Relaxed structures: Zn4GeSiO8

One point defect at a time was put into Zn4GeSiO8: Zn vacancy; Ge-on-Zn antisite; Si interstitial. The perfect cell has 28 atoms. Its lattice was held, and the atoms relaxed.

A neutral Zn vacancy in Zn4GeSiO8 (I-4), 28-atom cell, spin-polarized, relaxed in PBEsol (VASP):
27
Lattice="0 0 6.5414 -7.0848 0 0 0 -7.0848 0" pbc="T T T"
O -4.907 -6.991 0.663
O -2.151 -0.137 0.737
Zn -5.994 -5.325 0.811
Zn -1.069 -1.799 0.827
O -2.039 -3.42 0.897
O -4.995 -3.646 0.966
Si -3.551 -0.004 1.613
O -0.039 -5.565 2.313
O -6.966 -1.42 2.313
O -3.564 -5.729 2.493
Zn -5.334 -2.474 2.488
O -3.674 -1.398 2.514
Ge -0.035 -7.013 3.271
Zn -4.58 -5.29 4.02
O -5.711 -3.663 4.007
Zn -2.462 -1.819 3.991
O -1.38 -3.356 4.125
O -5.662 -6.934 4.282
O -1.484 -0.128 4.263
Si -7.079 -3.554 4.941
O -3.698 -2.107 5.494
O -3.458 -5.03 5.586
Zn -5.317 -1.079 5.719
Zn -1.765 -5.983 5.775
O -0.086 -4.955 5.817
O -6.893 -2.202 5.894
Ge -3.514 -3.539 6.534

A neutral Ge-on-Zn antisite in Zn4GeSiO8 (I-4), 28-atom cell, relaxed in PBEsol (VASP):
28
Lattice="0 0 6.5414 -7.0848 0 0 0 -7.0848 0" pbc="T T T"
Ge -3.494 -3.546 0.011
O -4.969 -0.006 0.585
Zn -5.896 -5.37 0.744
Zn -1.112 -1.719 0.816
O -2.191 -0.067 0.808
O -5.017 -3.614 0.887
O -2.044 -3.454 1.051
Si -3.667 -0.054 1.585
O -7.076 -5.558 2.308
O -6.952 -1.425 2.283
O -3.872 -5.747 2.4
Zn -5.342 -2.514 2.471
O -3.69 -1.43 2.503
Ge -1.829 -4.694 2.642
Ge -7.05 -7.06 3.267
O -1.241 -3.277 3.961
Zn -2.452 -1.73 4
Zn -4.649 -5.32 4.104
O -5.635 -3.597 4.094
O -1.474 -0.052 4.195
O -5.644 -6.988 4.301
Si -7.036 -3.504 4.967
O -3.377 -4.998 5.564
O -3.532 -2.073 5.585
Zn -5.291 -1.218 5.679
Zn -1.729 -6.028 5.796
O -0.111 -4.909 5.813
O -6.987 -2.148 5.886

A neutral Si interstitial in Zn4GeSiO8 (I-4), 28-atom cell, relaxed in PBEsol (VASP):
{"group": "P-4", "cell": {"a": 7.085, "c": 6.541}, "sites": [["Ge", "2g", 0, 0.5, 0.7165], ["O", "4h", 0.0064, 0.809, 0.3567], ["O", "4h", 0.0149, 0.3014, 0.888], ["O", "4h", 0.2853, 0.5168, 0.144], ["O", "4h", 0.2983, 0.5354, 0.636], ["Si", "1b", 0, 0, 0.5], ["Si", "2f", 0.5, 0.5, 0.238], ["Zn", "4h", 0.1593, 0.7573, 0.1017], ["Zn", "4h", 0.1834, 0.3786, 0.3972]]}
